Relaxed structures: YAgS2

Superlattices of YAgS2 and YAgSe2 were built with (0001) interfaces. Each has n planes of S and then n of Se, and n was varied. Indices refer to the conventional cell of the ordered crystal (P3m1). Each stands free: its atoms and lattice relaxed, so the two kinds of layer share one in-plane lattice. The two pure crystals are given unstrained, in the same structure.

YAgS2 (P3m1), relaxed in SCAN (GPAW):
{"group": "P3m1", "cell": {"a": 4.027, "c": 6.601}, "sites": [["Ag", "1a", 0, 0, 0.9975], ["S", "1a", 0, 0, 0.6252], ["S", "1c", "2/3", "1/3", 0.183], ["Y", "1b", "1/3", "2/3", 0.4182]]}

YAgSeS (P3m1), 1 + 1 superlattice, relaxed in PBEsol (our DFT code):
{"group": "P3m1", "cell": {"a": 4.054, "c": 6.61}, "sites": [["Ag", "1a", 0, 0, 0.0188], ["S", "1c", "2/3", "1/3", 0.173], ["Se", "1a", 0, 0, 0.6315], ["Y", "1b", "1/3", "2/3", 0.4005]]}

YAgSeS (P3m1), 1 + 1 superlattice, relaxed in SCAN (GPAW):
{"group": "P3m1", "cell": {"a": 4.088, "c": 6.765}, "sites": [["Ag", "1a", 0, 0, 0.0095], ["S", "1c", "2/3", "1/3", 0.1806], ["Se", "1a", 0, 0, 0.6294], ["Y", "1b", "1/3", "2/3", 0.4043]]}

YAgSeS (P3m1), 2 + 2 superlattice, relaxed in r2SCAN (our DFT code):
{"group": "P3m1", "cell": {"a": 4.11, "c": 13.587}, "sites": [["Ag", "1a", 0, 0, 0.4982], ["Ag", "1a", 0, 0, 0.9997], ["S", "1a", 0, 0, 0.8172], ["S", "1c", "2/3", "1/3", 0.0856], ["Se", "1a", 0, 0, 0.309], ["Se", "1c", "2/3", "1/3", 0.596], ["Y", "1b", "1/3", "2/3", 0.1977], ["Y", "1b", "1/3", "2/3", 0.7203]]}

YAgSeS (P3m1), 2 + 2 superlattice, relaxed in PBEsol (our DFT code):
{"group": "P3m1", "cell": {"a": 4.079, "c": 13.181}, "sites": [["Ag", "1a", 0, 0, 0.0043], ["Ag", "1a", 0, 0, 0.5027], ["S", "1a", 0, 0, 0.8181], ["S", "1c", "2/3", "1/3", 0.0814], ["Se", "1a", 0, 0, 0.3098], ["Se", "1c", "2/3", "1/3", 0.5927], ["Y", "1b", "1/3", "2/3", 0.1955], ["Y", "1b", "1/3", "2/3", 0.7193]]}

YAgSeS (P3m1), 3 + 3 superlattice, relaxed in r2SCAN (our DFT code):
{"group": "P3m1", "cell": {"a": 4.104, "c": 20.397}, "sites": [["Ag", "1a", 0, 0, 0.3285], ["Ag", "1a", 0, 0, 0.6768], ["Ag", "1a", 0, 0, 0.9961], ["S", "1a", 0, 0, 0.8747], ["S", "1c", "2/3", "1/3", 0.0537], ["S", "1c", "2/3", "1/3", 0.734], ["Se", "1a", 0, 0, 0.2027], ["Se", "1a", 0, 0, 0.55], ["Se", "1c", "2/3", "1/3", 0.3938], ["Y", "1b", "1/3", "2/3", 0.1283], ["Y", "1b", "1/3", "2/3", 0.476], ["Y", "1b", "1/3", "2/3", 0.8093]]}

YAgSeS (P3m1), 3 + 3 superlattice, relaxed in PBEsol (our DFT code):
{"group": "P3m1", "cell": {"a": 4.071, "c": 19.799}, "sites": [["Ag", "1a", 0, 0, 0.3315], ["Ag", "1a", 0, 0, 0.6804], ["Ag", "1a", 0, 0, 0.9991], ["S", "1a", 0, 0, 0.8752], ["S", "1c", "2/3", "1/3", 0.0508], ["S", "1c", "2/3", "1/3", 0.7316], ["Se", "1a", 0, 0, 0.2031], ["Se", "1a", 0, 0, 0.5509], ["Se", "1c", "2/3", "1/3", 0.3914], ["Y", "1b", "1/3", "2/3", 0.1267], ["Y", "1b", "1/3", "2/3", 0.4749], ["Y", "1b", "1/3", "2/3", 0.8084]]}

YAgSe2 (P3m1), relaxed in SCAN (GPAW):
{"group": "P3m1", "cell": {"a": 4.192, "c": 6.88}, "sites": [["Ag", "1a", 0, 0, 0.0019], ["Se", "1a", 0, 0, 0.6277], ["Se", "1c", "2/3", "1/3", 0.1776], ["Y", "1b", "1/3", "2/3", 0.4166]]}
